Relaxed structures: Au2Cu2InSn

In Au2Cu2InSn, every Sn atom was replaced by Ag, Sb or Bi. Each began in the structure of Au2Cu2InSn, and the atoms and the lattice relaxed within its symmetry.

Au2Cu2InSn (I4mm), relaxed in PBEsol (VASP):
{"group": "I4mm", "cell": {"a": 3.989, "c": 13.221}, "sites": [["Au", "2a", 0, 0, 0.1296], ["Au", "2a", 0, 0, 0.87], ["Cu", "4b", 0, 0.5, 0.4994], ["In", "2a", 0, 0, 0.3391], ["Sn", "2a", 0, 0, 0.6624]]}

Au2Cu2InSn (I4mm), relaxed in PBE (SIESTA):
{"group": "I4mm", "cell": {"a": 4.078, "c": 13.475}, "sites": [["Au", "2a", 0, 0, 0.1286], ["Au", "2a", 0, 0, 0.8714], ["Cu", "4b", 0, 0.5, 0.4996], ["In", "2a", 0, 0, 0.3382], ["Sn", "2a", 0, 0, 0.6626]]}

Au2Cu2InAg (I4mm), unstable to distortion according to a learned potential, relaxed in PBEsol (VASP):
{"group": "I4mm", "cell": {"a": 3.917, "c": 13.186}, "sites": [["Ag", "2a", 0, 0, 0.6543], ["Au", "2a", 0, 0, 0.1336], ["Au", "2a", 0, 0, 0.8689], ["Cu", "4b", 0, 0.5, 0.0025], ["In", "2a", 0, 0, 0.3382]]}

Au2Cu2InAg (I4mm), unstable to distortion according to a learned potential, relaxed in PBE (SIESTA):
{"group": "I4mm", "cell": {"a": 3.998, "c": 13.57}, "sites": [["Ag", "2a", 0, 0, 0.6572], ["Au", "2a", 0, 0, 0.1311], ["Au", "2a", 0, 0, 0.872], ["Cu", "4b", 0, 0.5, 0.0028], ["In", "2a", 0, 0, 0.3342]]}

Au2Cu2InSb (I4mm), relaxed in PBE (SIESTA):
{"group": "I4mm", "cell": {"a": 4.158, "c": 13.168}, "sites": [["Au", "2a", 0, 0, 0.1291], ["Au", "2a", 0, 0, 0.8729], ["Cu", "4b", 0, 0.5, 0.4999], ["In", "2a", 0, 0, 0.3425], ["Sb", "2a", 0, 0, 0.6557]]}

Au2Cu2InBi (I4mm), relaxed in PBEsol (VASP):
{"group": "I4mm", "cell": {"a": 4.128, "c": 13.037}, "sites": [["Au", "2a", 0, 0, 0.1255], ["Au", "2a", 0, 0, 0.8779], ["Bi", "2a", 0, 0, 0.6601], ["Cu", "4b", 0, 0.5, 0.4976], ["In", "2a", 0, 0, 0.3413]]}

Au2Cu2InBi (I4mm), relaxed in PBE (SIESTA):
{"group": "I4mm", "cell": {"a": 4.209, "c": 13.398}, "sites": [["Au", "2a", 0, 0, 0.124], ["Au", "2a", 0, 0, 0.8796], ["Bi", "2a", 0, 0, 0.6609], ["Cu", "4b", 0, 0.5, 0.4979], ["In", "2a", 0, 0, 0.3399]]}
